Relaxed structures: Ga5P4Sb

In Ga5P4Sb, every Sb atom was replaced by As or Bi. Each began in the structure of Ga5P4Sb, and the atoms and the lattice relaxed within its symmetry.

Ga5P4Sb (R3m), relaxed in MS0 (VASP):
{"group": "R3m", "cell": {"a": 3.947, "c": 48.566}, "sites": [["Ga", "3a", 0, 0, 0.0051], ["Ga", "3a", 0, 0, 0.1974], ["Ga", "3a", 0, 0, 0.4025], ["Ga", "3a", 0, 0, 0.5949], ["Ga", "3a", 0, 0, 0.7995], ["P", "3a", 0, 0, 0.1485], ["P", "3a", 0, 0, 0.3538], ["P", "3a", 0, 0, 0.5465], ["P", "3a", 0, 0, 0.751], ["Sb", "3a", 0, 0, 0.9506]]}

Ga5P4Sb (R3m), relaxed in r2SCAN+SOC (our DFT code):
{"group": "R3m", "cell": {"a": 3.948, "c": 48.513}, "sites": [["Ga", "3a", 0, 0, 0.0049], ["Ga", "3a", 0, 0, 0.1976], ["Ga", "3a", 0, 0, 0.4024], ["Ga", "3a", 0, 0, 0.5947], ["Ga", "3a", 0, 0, 0.8], ["P", "3a", 0, 0, 0.1488], ["P", "3a", 0, 0, 0.3536], ["P", "3a", 0, 0, 0.5464], ["P", "3a", 0, 0, 0.7512], ["Sb", "3a", 0, 0, 0.9505]]}

Ga5P4Sb (R3m), relaxed in HISS (our DFT code):
{"group": "R3m", "cell": {"a": 3.929, "c": 48.292}, "sites": [["Ga", "3a", 0, 0, 0.0047], ["Ga", "3a", 0, 0, 0.1976], ["Ga", "3a", 0, 0, 0.4024], ["Ga", "3a", 0, 0, 0.5948], ["Ga", "3a", 0, 0, 0.8], ["P", "3a", 0, 0, 0.1488], ["P", "3a", 0, 0, 0.3536], ["P", "3a", 0, 0, 0.5465], ["P", "3a", 0, 0, 0.7512], ["Sb", "3a", 0, 0, 0.9505]]}

Ga5P4Sb (R3m), relaxed in LDA (CP2K):
{"group": "R3m", "cell": {"a": 3.912, "c": 48.038}, "sites": [["Ga", "3a", 0, 0, 0.2], ["Ga", "3a", 0, 0, 0.4054], ["Ga", "3a", 0, 0, 0.5975], ["Ga", "3a", 0, 0, 0.8025], ["Ga", "3a", 0, 0, 0.9951], ["P", "3a", 0, 0, 0.2488], ["P", "3a", 0, 0, 0.4537], ["P", "3a", 0, 0, 0.6464], ["P", "3a", 0, 0, 0.8513], ["Sb", "3a", 0, 0, 0.0495]]}

Ga5P4As (R3m), relaxed in MS0 (VASP):
{"group": "R3m", "cell": {"a": 3.884, "c": 47.655}, "sites": [["As", "3a", 0, 0, 0.9502], ["Ga", "3a", 0, 0, 0.0023], ["Ga", "3a", 0, 0, 0.1988], ["Ga", "3a", 0, 0, 0.4012], ["Ga", "3a", 0, 0, 0.5977], ["Ga", "3a", 0, 0, 0.8], ["P", "3a", 0, 0, 0.1494], ["P", "3a", 0, 0, 0.3516], ["P", "3a", 0, 0, 0.5483], ["P", "3a", 0, 0, 0.7506]]}

Ga5P4As (R3m), relaxed in r2SCAN+SOC (our DFT code):
{"group": "R3m", "cell": {"a": 3.884, "c": 47.588}, "sites": [["As", "3a", 0, 0, 0.9501], ["Ga", "3a", 0, 0, 0.0015], ["Ga", "3a", 0, 0, 0.1993], ["Ga", "3a", 0, 0, 0.4007], ["Ga", "3a", 0, 0, 0.5984], ["Ga", "3a", 0, 0, 0.8], ["P", "3a", 0, 0, 0.1496], ["P", "3a", 0, 0, 0.3511], ["P", "3a", 0, 0, 0.5489], ["P", "3a", 0, 0, 0.7504]]}

Ga5P4As (R3m), relaxed in HSE06 (our DFT code):
{"group": "R3m", "cell": {"a": 3.894, "c": 47.711}, "sites": [["As", "3a", 0, 0, 0.0499], ["Ga", "3a", 0, 0, 0.2], ["Ga", "3a", 0, 0, 0.4016], ["Ga", "3a", 0, 0, 0.5992], ["Ga", "3a", 0, 0, 0.8007], ["Ga", "3a", 0, 0, 0.9985], ["P", "3a", 0, 0, 0.2496], ["P", "3a", 0, 0, 0.4511], ["P", "3a", 0, 0, 0.6489], ["P", "3a", 0, 0, 0.8504]]}

Ga5P4As (R3m), relaxed in HISS (our DFT code):
{"group": "R3m", "cell": {"a": 3.868, "c": 47.387}, "sites": [["As", "3a", 0, 0, 0.9501], ["Ga", "3a", 0, 0, 0.0015], ["Ga", "3a", 0, 0, 0.1993], ["Ga", "3a", 0, 0, 0.4007], ["Ga", "3a", 0, 0, 0.5984], ["Ga", "3a", 0, 0, 0.8], ["P", "3a", 0, 0, 0.1496], ["P", "3a", 0, 0, 0.3511], ["P", "3a", 0, 0, 0.5489], ["P", "3a", 0, 0, 0.7504]]}

Ga5P4Bi (R3m), relaxed in PBEsol (our DFT code):
{"group": "R3m", "cell": {"a": 3.944, "c": 49.279}, "sites": [["Bi", "3a", 0, 0, 0.9515], ["Ga", "3a", 0, 0, 0.0075], ["Ga", "3a", 0, 0, 0.196], ["Ga", "3a", 0, 0, 0.4035], ["Ga", "3a", 0, 0, 0.5918], ["Ga", "3a", 0, 0, 0.7998], ["P", "3a", 0, 0, 0.1481], ["P", "3a", 0, 0, 0.3553], ["P", "3a", 0, 0, 0.5446], ["P", "3a", 0, 0, 0.7517]]}

Ga5P4Bi (R3m), relaxed in MS0 (VASP):
{"group": "R3m", "cell": {"a": 3.975, "c": 48.997}, "sites": [["Bi", "3a", 0, 0, 0.0487], ["Ga", "3a", 0, 0, 0.2005], ["Ga", "3a", 0, 0, 0.4068], ["Ga", "3a", 0, 0, 0.597], ["Ga", "3a", 0, 0, 0.8033], ["Ga", "3a", 0, 0, 0.9931], ["P", "3a", 0, 0, 0.2488], ["P", "3a", 0, 0, 0.4547], ["P", "3a", 0, 0, 0.6453], ["P", "3a", 0, 0, 0.8518]]}

Ga5P4Bi (R3m), relaxed in r2SCAN+SOC (our DFT code):
{"group": "R3m", "cell": {"a": 3.964, "c": 49.175}, "sites": [["Bi", "3a", 0, 0, 0.0489], ["Ga", "3a", 0, 0, 0.2002], ["Ga", "3a", 0, 0, 0.4075], ["Ga", "3a", 0, 0, 0.5967], ["Ga", "3a", 0, 0, 0.8036], ["Ga", "3a", 0, 0, 0.9931], ["P", "3a", 0, 0, 0.2483], ["P", "3a", 0, 0, 0.455], ["P", "3a", 0, 0, 0.645], ["P", "3a", 0, 0, 0.8517]]}

Ga5P4Bi (R3m), relaxed in HSE06 (our DFT code):
{"group": "R3m", "cell": {"a": 3.978, "c": 49.078}, "sites": [["Bi", "3a", 0, 0, 0.0491], ["Ga", "3a", 0, 0, 0.2001], ["Ga", "3a", 0, 0, 0.407], ["Ga", "3a", 0, 0, 0.5968], ["Ga", "3a", 0, 0, 0.8033], ["Ga", "3a", 0, 0, 0.9936], ["P", "3a", 0, 0, 0.2485], ["P", "3a", 0, 0, 0.4548], ["P", "3a", 0, 0, 0.6453], ["P", "3a", 0, 0, 0.8516]]}

Ga5P4Bi (R3m), relaxed in HISS (our DFT code):
{"group": "R3m", "cell": {"a": 3.951, "c": 48.698}, "sites": [["Bi", "3a", 0, 0, 0.9508], ["Ga", "3a", 0, 0, 0.0061], ["Ga", "3a", 0, 0, 0.1969], ["Ga", "3a", 0, 0, 0.403], ["Ga", "3a", 0, 0, 0.5933], ["Ga", "3a", 0, 0, 0.7999], ["P", "3a", 0, 0, 0.1485], ["P", "3a", 0, 0, 0.3545], ["P", "3a", 0, 0, 0.5454], ["P", "3a", 0, 0, 0.7515]]}

Ga5P4Bi (R3m), relaxed in LDA (CP2K):
{"group": "R3m", "cell": {"a": 3.924, "c": 48.677}, "sites": [["Bi", "3a", 0, 0, 0.0488], ["Ga", "3a", 0, 0, 0.2001], ["Ga", "3a", 0, 0, 0.4075], ["Ga", "3a", 0, 0, 0.5967], ["Ga", "3a", 0, 0, 0.8036], ["Ga", "3a", 0, 0, 0.993], ["P", "3a", 0, 0, 0.2484], ["P", "3a", 0, 0, 0.455], ["P", "3a", 0, 0, 0.6451], ["P", "3a", 0, 0, 0.8517]]}

Ga5P4As (R3m), held on the lattice of Ga5P4Sb, relaxed in r2SCAN (our DFT code):
{"group": "R3m", "cell": {"a": 3.949, "c": 48.501}, "sites": [["As", "3a", 0, 0, 0.05], ["Ga", "3a", 0, 0, 0.2], ["Ga", "3a", 0, 0, 0.4016], ["Ga", "3a", 0, 0, 0.5993], ["Ga", "3a", 0, 0, 0.8008], ["Ga", "3a", 0, 0, 0.9985], ["P", "3a", 0, 0, 0.2496], ["P", "3a", 0, 0, 0.4511], ["P", "3a", 0, 0, 0.6489], ["P", "3a", 0, 0, 0.8503]]}

Ga5P4As (R3m), held on the lattice of Ga5P4Sb, relaxed in PBEsol (our DFT code):
{"group": "R3m", "cell": {"a": 3.939, "c": 48.366}, "sites": [["As", "3a", 0, 0, 0.0499], ["Ga", "3a", 0, 0, 0.2], ["Ga", "3a", 0, 0, 0.4016], ["Ga", "3a", 0, 0, 0.5992], ["Ga", "3a", 0, 0, 0.8008], ["Ga", "3a", 0, 0, 0.9984], ["P", "3a", 0, 0, 0.2496], ["P", "3a", 0, 0, 0.4511], ["P", "3a", 0, 0, 0.6488], ["P", "3a", 0, 0, 0.8504]]}

Ga5P4As (R3m), held on the lattice of Ga5P4Sb, relaxed in r2SCAN+SOC (our DFT code):
{"group": "R3m", "cell": {"a": 3.949, "c": 48.494}, "sites": [["As", "3a", 0, 0, 0.95], ["Ga", "3a", 0, 0, 0.0015], ["Ga", "3a", 0, 0, 0.1992], ["Ga", "3a", 0, 0, 0.4007], ["Ga", "3a", 0, 0, 0.5984], ["Ga", "3a", 0, 0, 0.8], ["P", "3a", 0, 0, 0.1497], ["P", "3a", 0, 0, 0.3511], ["P", "3a", 0, 0, 0.5489], ["P", "3a", 0, 0, 0.7504]]}

Ga5P4As (R3m), held on the lattice of Ga5P4Sb, relaxed in HSE06 (our DFT code):
{"group": "R3m", "cell": {"a": 3.957, "c": 48.61}, "sites": [["As", "3a", 0, 0, 0.05], ["Ga", "3a", 0, 0, 0.2], ["Ga", "3a", 0, 0, 0.4016], ["Ga", "3a", 0, 0, 0.5993], ["Ga", "3a", 0, 0, 0.8008], ["Ga", "3a", 0, 0, 0.9985], ["P", "3a", 0, 0, 0.2496], ["P", "3a", 0, 0, 0.4511], ["P", "3a", 0, 0, 0.6489], ["P", "3a", 0, 0, 0.8503]]}

Ga5P4As (R3m), held on the lattice of Ga5P4Sb, relaxed in HISS (our DFT code):
{"group": "R3m", "cell": {"a": 3.93, "c": 48.284}, "sites": [["As", "3a", 0, 0, 0.95], ["Ga", "3a", 0, 0, 0.0015], ["Ga", "3a", 0, 0, 0.1992], ["Ga", "3a", 0, 0, 0.4007], ["Ga", "3a", 0, 0, 0.5984], ["Ga", "3a", 0, 0, 0.8], ["P", "3a", 0, 0, 0.1497], ["P", "3a", 0, 0, 0.3511], ["P", "3a", 0, 0, 0.5489], ["P", "3a", 0, 0, 0.7504]]}

Ga5P4As (R3m), held on the lattice of Ga5P4Sb, relaxed in LDA (CP2K):
{"group": "R3m", "cell": {"a": 3.913, "c": 48.012}, "sites": [["As", "3a", 0, 0, 0.95], ["Ga", "3a", 0, 0, 0.0016], ["Ga", "3a", 0, 0, 0.1992], ["Ga", "3a", 0, 0, 0.4008], ["Ga", "3a", 0, 0, 0.5984], ["Ga", "3a", 0, 0, 0.8], ["P", "3a", 0, 0, 0.1496], ["P", "3a", 0, 0, 0.3512], ["P", "3a", 0, 0, 0.5489], ["P", "3a", 0, 0, 0.7504]]}
